Relaxed structures: Cu2SnSSe2

In Cu2SnSSe2, one S atom in 6 was replaced by N or As. All runs used one cell of 36 atoms, in which the atoms and the lattice relaxed.

Cu2SnSSe2 (Cm), relaxed in PBEsol (our DFT code):
{"group": "Cm", "cell": {"a": 6.784, "b": 11.801, "c": 6.495, "beta": 90.01}, "sites": [["Cu", "4b", 0.1735, 0.1594, 0.9998], ["Cu", "4b", 0.3265, 0.3406, 0.4998], ["S", "2a", 0.1828, 0.5, 0.6117], ["S", "2a", 0.3172, 0, 0.1117], ["Se", "4b", 0.1543, 0.1788, 0.6344], ["Se", "4b", 0.3457, 0.3212, 0.1344], ["Sn", "2a", 0.1766, 0.5, 0.0043], ["Sn", "2a", 0.3234, 0, 0.5043]]}

Cu2SnSSe2 (Cm), relaxed in r2SCAN (our DFT code):
{"group": "Cm", "cell": {"a": 6.839, "b": 11.88, "c": 6.547, "beta": 90.01}, "sites": [["Cu", "4b", 0.1737, 0.159, 0.9996], ["Cu", "4b", 0.3263, 0.3411, 0.4995], ["S", "2a", 0.1779, 0.5, 0.6148], ["S", "2a", 0.3221, 0, 0.1148], ["Se", "4b", 0.156, 0.1769, 0.6331], ["Se", "4b", 0.344, 0.3231, 0.1331], ["Sn", "2a", 0.177, 0.5, 0.0043], ["Sn", "2a", 0.3229, 0, 0.5043]]}

Cu2SnSSe2 (Cm), relaxed in AM05 (SIESTA):
{"group": "Cm", "cell": {"a": 6.853, "b": 11.89, "c": 6.535, "beta": 90.0}, "sites": [["Cu", "4b", 0.1759, 0.1584, 0.0002], ["Cu", "4b", 0.3242, 0.3417, 0.5002], ["S", "2a", 0.1821, 0.5, 0.6108], ["S", "2a", 0.3178, 0, 0.1106], ["Se", "4b", 0.1514, 0.1797, 0.634], ["Se", "4b", 0.3487, 0.3204, 0.1341], ["Sn", "2a", 0.1785, 0.5, 0.0052], ["Sn", "2a", 0.3214, 0, 0.505]]}

N substituting for S in Cu2SnSSe2 (Cm), 1 in 6, relaxed in PBEsol (our DFT code):
36
Lattice="0 -6.6834 -6.4353 -5.8608 3.3509 -6.445 5.8608 3.3509 -6.445" pbc="T T T"
S 0 2.13 -15.417
Se -2.07 -1.026 -15.123
Se 2.07 -1.026 -15.123
Sn 0 2.186 -12.875
Cu -1.51 -1.289 -12.779
Cu 1.51 -1.289 -12.779
S 0 4.621 -12.202
Se -3.681 -2.251 -12.024
N 0 -2.285 -12.035
Se 3.681 -2.251 -12.024
Se -2.075 0.988 -12.037
Se 2.075 0.988 -12.037
Sn 0 -2.15 -9.931
Cu -3.974 -2.201 -9.673
Cu 3.974 -2.201 -9.673
Cu -1.839 1.175 -9.679
Cu 1.839 1.175 -9.679
Sn 0 4.567 -9.664
S 0 -4.524 -8.974
S 0 2.184 -8.894
Se -2.05 -1.048 -8.832
Se 2.05 -1.048 -8.832
Se -3.745 2.325 -8.798
Se 3.745 2.325 -8.798
Cu -1.882 -1.158 -6.469
Cu 1.882 -1.158 -6.469
Sn 0 -4.549 -6.435
Cu -3.964 2.228 -6.437
Cu 3.964 2.228 -6.437
Sn 0 2.424 -6.314
S 0 -2.118 -5.741
Se -2.066 1.058 -5.582
Se 2.066 1.058 -5.582
Sn 0 -2.143 -3.212
Cu -1.902 1.186 -3.218
Cu 1.902 1.186 -3.218

N substituting for S in Cu2SnSSe2 (Cm), 1 in 6, relaxed in r2SCAN (our DFT code):
36
Lattice="0 -6.748 -6.4845 -5.8965 3.3814 -6.4923 5.8965 3.3814 -6.4923" pbc="T T T"
S 0 2.181 -15.507
Se -2.06 -1.049 -15.252
Se 2.06 -1.049 -15.252
Sn 0 2.2 -12.968
Cu -1.524 -1.307 -12.871
Cu 1.524 -1.307 -12.871
S 0 4.62 -12.262
Se -3.744 -2.273 -12.122
N 0 -2.327 -12.109
Se 3.744 -2.273 -12.122
Se -2.07 1.017 -12.133
Se 2.07 1.017 -12.133
Sn 0 -2.177 -10.013
Cu -4.001 -2.221 -9.747
Cu 4.001 -2.221 -9.747
Cu -1.849 1.182 -9.748
Cu 1.849 1.182 -9.748
Sn 0 4.597 -9.725
S 0 -4.545 -9.027
Se -2.039 -1.073 -8.914
Se 2.039 -1.073 -8.914
S 0 2.228 -8.933
Se -3.792 2.331 -8.869
Se 3.792 2.331 -8.869
Sn 0 -4.581 -6.494
Cu -1.885 -1.158 -6.527
Cu 1.885 -1.158 -6.527
Cu -3.994 2.241 -6.483
Cu 3.994 2.241 -6.483
Sn 0 2.457 -6.349
S 0 -2.162 -5.766
Se -2.055 1.084 -5.632
Se 2.055 1.084 -5.632
Sn 0 -2.165 -3.238
Cu -1.913 1.191 -3.245
Cu 1.913 1.191 -3.245

N substituting for S in Cu2SnSSe2 (Cm), 1 in 6, relaxed in AM05 (SIESTA):
36
Lattice="0 -6.7435 -6.4692 -5.905 3.386 -6.484 5.905 3.386 -6.484" pbc="T T T"
S 0 2.16 -15.526
Se -2.09 -1.005 -15.21
Se 2.09 -1.005 -15.21
Sn 0 2.208 -12.956
Cu -1.457 -1.293 -12.859
Cu 1.457 -1.293 -12.859
S 0 4.677 -12.285
Se -3.675 -2.266 -12.108
N 0 -2.326 -12.092
Se 3.675 -2.266 -12.108
Se -2.095 0.987 -12.115
Se 2.095 0.987 -12.115
Sn 0 -2.164 -9.968
Cu -4.013 -2.204 -9.741
Cu 4.013 -2.204 -9.741
Cu -1.83 1.198 -9.74
Cu 1.83 1.198 -9.74
Sn 0 4.629 -9.72
S 0 -4.566 -9.021
Se -2.075 -1.04 -8.883
Se 2.075 -1.04 -8.883
S 0 2.219 -8.948
Se -3.755 2.362 -8.852
Se 3.755 2.362 -8.852
Sn 0 -4.613 -6.454
Cu -1.884 -1.183 -6.499
Cu 1.884 -1.183 -6.499
Cu -4.002 2.247 -6.468
Cu 4.002 2.247 -6.468
Sn 0 2.421 -6.338
S 0 -2.145 -5.776
Se -2.094 1.052 -5.609
Se 2.094 1.052 -5.609
Sn 0 -2.147 -3.223
Cu -1.908 1.211 -3.225
Cu 1.908 1.211 -3.225

As substituting for S in Cu2SnSSe2 (Cm), 1 in 6, relaxed in PBEsol (our DFT code):
36
Lattice="0 -6.7802 -6.5241 -5.9011 3.3921 -6.5261 5.9011 3.3921 -6.5261" pbc="T T T"
S 0 2.148 -15.589
Se -2.144 -1.027 -15.5
Se 2.144 -1.027 -15.5
Cu -2.037 -1.08 -13.129
Cu 2.037 -1.08 -13.129
Sn 0 2.189 -13.023
As 0 -1.973 -12.467
S 0 4.62 -12.299
Se -3.781 -2.358 -12.166
Se 3.781 -2.358 -12.166
Se -2.128 1.077 -12.127
Se 2.128 1.077 -12.127
Sn 0 -2.207 -9.863
Cu -3.998 -2.183 -9.795
Cu 3.998 -2.183 -9.795
Cu -1.895 1.145 -9.748
Cu 1.895 1.145 -9.748
Sn 0 4.559 -9.732
S 0 -4.628 -9.04
S 0 2.12 -9.041
Se -2.083 -1.072 -8.867
Se 2.083 -1.072 -8.867
Se -3.79 2.337 -8.876
Se 3.79 2.337 -8.876
Sn 0 -4.626 -6.507
Cu -1.864 -1.198 -6.51
Cu 1.864 -1.198 -6.51
Cu -4 2.19 -6.494
Cu 4 2.19 -6.494
Sn 0 2.271 -6.469
S 0 -2.192 -5.782
Se -2.082 1.013 -5.649
Se 2.082 1.013 -5.649
Cu -1.856 1.147 -3.281
Cu 1.856 1.147 -3.281
Sn 0 -2.195 -3.226

As substituting for S in Cu2SnSSe2 (Cm), 1 in 6, relaxed in r2SCAN (our DFT code):
36
Lattice="0 -6.8369 -6.5717 -5.9411 3.4205 -6.5738 5.9411 3.4205 -6.5738" pbc="T T T"
S 0 2.196 -15.68
Se -2.13 -1.051 -15.615
Se 2.13 -1.051 -15.615
Cu -2.028 -1.104 -13.213
Cu 2.028 -1.104 -13.213
Sn 0 2.208 -13.116
As 0 -2.032 -12.529
S 0 4.631 -12.374
Se -3.835 -2.359 -12.265
Se 3.835 -2.359 -12.265
Se -2.12 1.097 -12.235
Se 2.12 1.097 -12.235
Cu -4.026 -2.204 -9.863
Sn 0 -2.224 -9.928
Cu 4.026 -2.204 -9.863
Cu -1.905 1.154 -9.828
Cu 1.905 1.154 -9.828
Sn 0 4.599 -9.81
S 0 -4.64 -9.084
S 0 2.171 -9.098
Se -3.839 2.342 -8.954
Se 3.839 2.342 -8.954
Se -2.077 -1.09 -8.942
Se 2.077 -1.09 -8.942
Sn 0 -4.655 -6.556
Cu -1.873 -1.202 -6.56
Cu 1.873 -1.202 -6.56
Cu -4.027 2.212 -6.545
Cu 4.027 2.212 -6.545
Sn 0 2.283 -6.52
S 0 -2.232 -5.805
Se -2.076 1.036 -5.698
Se 2.076 1.036 -5.698
Cu -1.867 1.16 -3.304
Cu 1.867 1.16 -3.304
Sn 0 -2.215 -3.249

As substituting for S in Cu2SnSSe2 (Cm), 1 in 6, relaxed in AM05 (SIESTA):
36
Lattice="0 -6.8391 -6.567 -5.9496 3.4213 -6.5687 5.9496 3.4213 -6.5687" pbc="T T T"
S 0 2.168 -15.697
Se -2.168 -1.025 -15.611
Se 2.168 -1.025 -15.611
Cu -2.052 -1.103 -13.221
Cu 2.052 -1.103 -13.221
Sn 0 2.195 -13.105
As 0 -2.002 -12.557
S 0 4.657 -12.387
Se -3.805 -2.394 -12.247
Se 3.805 -2.394 -12.247
Se -2.151 1.068 -12.204
Se 2.151 1.068 -12.204
Cu -4.045 -2.186 -9.857
Sn 0 -2.208 -9.927
Cu 4.045 -2.186 -9.857
Cu -1.9 1.16 -9.804
Cu 1.9 1.16 -9.804
Sn 0 4.6 -9.794
S 0 -4.658 -9.1
S 0 2.131 -9.103
Se -2.11 -1.073 -8.92
Se 2.11 -1.073 -8.92
Se -3.811 2.375 -8.939
Se 3.811 2.375 -8.939
Sn 0 -4.673 -6.541
Cu -1.869 -1.218 -6.541
Cu 1.869 -1.218 -6.541
Cu -4.05 2.197 -6.543
Cu 4.05 2.197 -6.543
Sn 0 2.277 -6.507
S 0 -2.208 -5.822
Se -2.11 1.019 -5.688
Se 2.11 1.019 -5.688
Cu -1.852 1.173 -3.301
Cu 1.852 1.173 -3.301
Sn 0 -2.201 -3.241
